Computed properties of Al3GaP3Sb (Amm2)

Al3GaP3Sb was derived from In3GaP3Sb (Amm2; itself made from InP by substitution) by replacing In by Al.

Method
The geometry is from HSE06 (our DFT code, 420 eV cutoff) under symmetry constraints. Values from r2SCAN (our DFT code) and r2SCAN+rVV10+SOC (our DFT code) follow a separate relaxation.

Computing times, on virtual CPUs of a shared AMD EPYC server
Method | k-points | One run
HSE06 (our DFT code) | 6×4×4 | 56 s on 2 CPUs
r2SCAN (our DFT code) | 6×4×4 | 46 s on 1 CPU
r2SCAN+rVV10+SOC (our DFT code) | 6×4×4 | 74 s on 1 CPU
One run is the wall time to compute the 8-atom cell from scratch, at fixed geometry with those k-points, plus any analysis of its bands, orbitals and charges, which differs between methods.

The formation energy's elemental references include orthorhombic P.

Structure
The crystal is orthorhombic (Amm2). Its primitive cell in fractional coordinates:
a, b, c = 3.988, 6.911, 6.911 Å; α, β, γ = 70.62°, 90°, 90°
P 0.5 0.8748 0.3764
P 0 0.3754 0.3754
P 0.5 0.3764 0.8748
Ga 0.5 0.0142 0.0142
Al 0 0.4775 0.0089
Al 0.5 0.499 0.499
Al 0 0.0089 0.4775
Sb 0 0.8738 0.8738

Stability
At 0 K, PBEsol in our DFT code finds no imaginary vibration at the zone centre.

Properties
Property | Method and value
Band gap (eV) | HSE06 gives 1.01, r2SCAN gives 0.73, r2SCAN+rVV10+SOC gives 0.61
Formation energy (eV/atom) | HSE06 gives −0.523, r2SCAN gives −0.528, r2SCAN+rVV10+SOC gives −0.510
Volume per atom (Å³) | HSE06 gives 22.46, r2SCAN gives 22.47, r2SCAN+rVV10+SOC gives 22.31
Bulk modulus (GPa) | HSE06 gives 79, r2SCAN gives 79

In HSE06 the gap is indirect. Local-orbital PBEsol in the program CP2K disagrees on the band gap, giving 0.30 eV. PBEsol in our DFT code disagrees on the band gap, giving 0.34 eV.